Crystal record: Sc4PdPt3Sb4 (P-43m)

Sc4PdPt3Sb4 was built from ScNiSb (F-43m) by replacing Ni by Pd, then replacing 75% of the Pd by Pt in an ordered pattern.

Method
The geometry is from PBEsol (our DFT code, 420 eV cutoff) under symmetry constraints. Single-point runs followed with the hybrid HSE06 (VASP). Values from the machine-learned potential MACE-MPA-0 follow a separate relaxation.

Computing times, on virtual CPUs of a shared Intel Xeon (Granite Rapids) server
Method | k-points | One run
PBEsol (our DFT code) | 4×4×4 | 62 s on 1 CPU
r2SCAN (our DFT code) | 4×4×4 | 55 s on 1 CPU
HSE06 (VASP) | 2×2×2 | not given
MACE-MPA-0 | n/a | under 1 s on 1 CPU
One run is the wall time to compute the 12-atom cell from scratch, at fixed geometry with those k-points, plus any analysis of its bands, orbitals and charges, which differs between methods.

Spin-orbit coupling is left out of the properties listed below, though the crystal holds Pt.

Properties
Property | Method and value
Band gap (eV) | PBEsol gives 0.47, HSE06 gives 0.76
Formation energy (eV/atom) | PBEsol gives −1.158, MACE-MPA-0 gives −1.140
Volume per atom (Å³) | PBEsol gives 20.91, MACE-MPA-0 gives 21.59
Bulk modulus (GPa) | PBEsol gives 121, MACE-MPA-0 gives 109
Harmonic-mean electron mass (m_e) | PBEsol gives 0.969
Harmonic-mean hole mass (m_e) | PBEsol gives 0.25

In PBEsol the gap is direct in this ordered cell; the valence edge is mainly Sc d; the conduction edge is mainly Sc d and Sb p.

Stability
At 0 K, PBEsol finds no imaginary vibration at the zone centre.

Structure
The crystal is cubic (P-43m). Its primitive cell in extended XYZ format, in Å:
12
Lattice="-6.3072 0 0 0 0 6.3072 0 6.3072 0" pbc="T T T"
Sc -3.158 3.149 3.158
Sc -3.158 0.005 6.303
Sc -6.303 0.005 3.158
Sc -6.303 3.149 6.303
Pt -4.73 1.577 1.577
Pt -4.73 4.73 4.73
Pt -1.577 1.577 4.73
Pd -1.577 4.73 1.577
Sb -0.007 6.3 0.007
Sb -0.007 3.161 3.146
Sb -3.146 3.161 0.007
Sb -3.146 6.3 3.146